Relaxed structures: Ag2CdSiS2Se2

A uniaxial stress strained Ag2CdSiS2Se2 along [010]. Positive strain is tensile. Indices refer to the conventional cell of the ordered crystal (C2). The atoms and the rest of the lattice relaxed, so that the only stress is the imposed one.

Ag2CdSiS2Se2 (C2), -1.6% uniaxial strain along [010], relaxed in HSE06 (VASP):
{"group": "C2", "cell": {"a": 13.192, "b": 5.599, "c": 5.736, "beta": 115.04}, "sites": [["Ag", "4c", 0.2488, 0.994, 0.2798], ["Cd", "2a", 0, 0.5018, 0], ["S", "4c", 0.1069, 0.2231, 0.3864], ["Se", "4c", 0.1182, 0.7849, 0.8337], ["Si", "2b", 0, 0.0148, 0.5]]}

Ag2CdSiS2Se2 (C2), -1.6% uniaxial strain along [010], relaxed in PBEsol (VASP):
{"group": "C2", "cell": {"a": 12.906, "b": 5.556, "c": 5.703, "beta": 115.49}, "sites": [["Ag", "4c", 0.2484, 0.9883, 0.286], ["Cd", "2a", 0, 0.51, 0], ["S", "4c", 0.109, 0.2257, 0.3825], ["Se", "4c", 0.1239, 0.7833, 0.8382], ["Si", "2b", 0, 0.0158, 0.5]]}

Ag2CdSiS2Se2 (C2), -1.6% uniaxial strain along [010], relaxed in r2SCAN (VASP):
{"group": "C2", "cell": {"a": 13.117, "b": 5.587, "c": 5.731, "beta": 115.14}, "sites": [["Ag", "4c", 0.2484, 0.9879, 0.2875], ["Cd", "2a", 0, 0.5104, 0], ["S", "4c", 0.1063, 0.224, 0.3819], ["Se", "4c", 0.1212, 0.7853, 0.8335], ["Si", "2b", 0, 0.0155, 0.5]]}

Ag2CdSiS2Se2 (C2), -0.8% uniaxial strain along [010], relaxed in HSE06 (VASP):
{"group": "C2", "cell": {"a": 13.153, "b": 5.645, "c": 5.715, "beta": 115.03}, "sites": [["Ag", "4c", 0.2493, 0.994, 0.28], ["Cd", "2a", 0, 0.5018, 0], ["S", "4c", 0.107, 0.2227, 0.3863], ["Se", "4c", 0.1182, 0.7852, 0.8337], ["Si", "2b", 0, 0.015, 0.5]]}

Ag2CdSiS2Se2 (C2), -0.8% uniaxial strain along [010], relaxed in PBEsol (VASP):
{"group": "C2", "cell": {"a": 12.864, "b": 5.601, "c": 5.684, "beta": 115.49}, "sites": [["Ag", "4c", 0.2489, 0.9887, 0.2859], ["Cd", "2a", 0, 0.5094, 0], ["S", "4c", 0.1092, 0.2253, 0.3826], ["Se", "4c", 0.1238, 0.7835, 0.8382], ["Si", "2b", 0, 0.016, 0.5]]}

Ag2CdSiS2Se2 (C2), -0.8% uniaxial strain along [010], relaxed in r2SCAN (VASP):
{"group": "C2", "cell": {"a": 13.076, "b": 5.632, "c": 5.711, "beta": 115.13}, "sites": [["Ag", "4c", 0.249, 0.9882, 0.2875], ["Cd", "2a", 0, 0.51, 0], ["S", "4c", 0.1065, 0.2236, 0.3819], ["Se", "4c", 0.1212, 0.7856, 0.8336], ["Si", "2b", 0, 0.0157, 0.5]]}

Ag2CdSiS2Se2 (C2), +0.8% uniaxial strain along [010], relaxed in HSE06 (VASP):
{"group": "C2", "cell": {"a": 13.077, "b": 5.736, "c": 5.674, "beta": 115.0}, "sites": [["Ag", "4c", 0.2497, 0.4942, 0.7197], ["Cd", "2a", 0, 0.5016, 0], ["S", "4c", 0.1072, 0.2219, 0.386], ["Se", "4c", 0.1182, 0.7857, 0.8339], ["Si", "2b", 0, 0.0152, 0.5]]}

Ag2CdSiS2Se2 (C2), +0.8% uniaxial strain along [010], relaxed in PBEsol (VASP):
{"group": "C2", "cell": {"a": 12.781, "b": 5.692, "c": 5.647, "beta": 115.5}, "sites": [["Ag", "4c", 0.2499, 0.4896, 0.714], ["Cd", "2a", 0, 0.5082, 0], ["S", "4c", 0.1096, 0.2244, 0.3829], ["Se", "4c", 0.1236, 0.784, 0.8387], ["Si", "2b", 0, 0.0162, 0.5]]}

Ag2CdSiS2Se2 (C2), +0.8% uniaxial strain along [010], relaxed in r2SCAN (VASP):
{"group": "C2", "cell": {"a": 12.994, "b": 5.723, "c": 5.67, "beta": 115.09}, "sites": [["Ag", "4c", 0.2498, 0.4886, 0.7121], ["Cd", "2a", 0, 0.5094, 0], ["S", "4c", 0.1068, 0.2227, 0.3815], ["Se", "4c", 0.1211, 0.7863, 0.8339], ["Si", "2b", 0, 0.016, 0.5]]}

Ag2CdSiS2Se2 (C2), +1.6% uniaxial strain along [010], relaxed in HSE06 (VASP):
{"group": "C2", "cell": {"a": 13.036, "b": 5.782, "c": 5.653, "beta": 114.98}, "sites": [["Ag", "4c", 0.2487, 0.4944, 0.7187], ["Cd", "2a", 0, 0.5015, 0], ["S", "4c", 0.1072, 0.2211, 0.3856], ["Se", "4c", 0.1182, 0.7864, 0.8344], ["Si", "2b", 0, 0.0152, 0.5]]}

Ag2CdSiS2Se2 (C2), +1.6% uniaxial strain along [010], relaxed in PBEsol (VASP):
{"group": "C2", "cell": {"a": 12.738, "b": 5.737, "c": 5.628, "beta": 115.49}, "sites": [["Ag", "4c", 0.2491, 0.4899, 0.7137], ["Cd", "2a", 0, 0.5077, 0], ["S", "4c", 0.1098, 0.2239, 0.3828], ["Se", "4c", 0.1236, 0.7844, 0.8389], ["Si", "2b", 0, 0.0163, 0.5]]}

Ag2CdSiS2Se2 (C2), +1.6% uniaxial strain along [010], relaxed in r2SCAN (VASP):
{"group": "C2", "cell": {"a": 12.953, "b": 5.769, "c": 5.65, "beta": 115.08}, "sites": [["Ag", "4c", 0.2491, 0.4888, 0.7118], ["Cd", "2a", 0, 0.5091, 0], ["S", "4c", 0.1069, 0.2222, 0.3814], ["Se", "4c", 0.1211, 0.7866, 0.8341], ["Si", "2b", 0, 0.0162, 0.5]]}

Ag2CdSiS2Se2 (C2), +1.6% uniaxial strain along [010], other dimensions held, relaxed in HSE06 (VASP):
{"group": "C2", "cell": {"a": 13.114, "b": 5.782, "c": 5.696, "beta": 115.02}, "sites": [["Ag", "4c", 0.2496, 0.4952, 0.7212], ["Cd", "2a", 0, 0.5002, 0], ["S", "4c", 0.1072, 0.2214, 0.3871], ["Se", "4c", 0.1175, 0.786, 0.8336], ["Si", "2b", 0, 0.0153, 0.5]]}

Ag2CdSiS2Se2 (C2), +1.6% uniaxial strain along [010], other dimensions held, relaxed in PBEsol (VASP):
{"group": "C2", "cell": {"a": 12.823, "b": 5.737, "c": 5.666, "beta": 115.5}, "sites": [["Ag", "4c", 0.2495, 0.4917, 0.7154], ["Cd", "2a", 0, 0.5052, 0], ["S", "4c", 0.1101, 0.2238, 0.385], ["Se", "4c", 0.1228, 0.7842, 0.8391], ["Si", "2b", 0, 0.0158, 0.5]]}

Ag2CdSiS2Se2 (C2), +1.6% uniaxial strain along [010], other dimensions held, relaxed in r2SCAN (VASP):
{"group": "C2", "cell": {"a": 13.034, "b": 5.769, "c": 5.69, "beta": 115.1}, "sites": [["Ag", "4c", 0.2494, 0.4907, 0.7138], ["Cd", "2a", 0, 0.5063, 0], ["S", "4c", 0.1071, 0.2221, 0.3836], ["Se", "4c", 0.1202, 0.7864, 0.8342], ["Si", "2b", 0, 0.0157, 0.5]]}
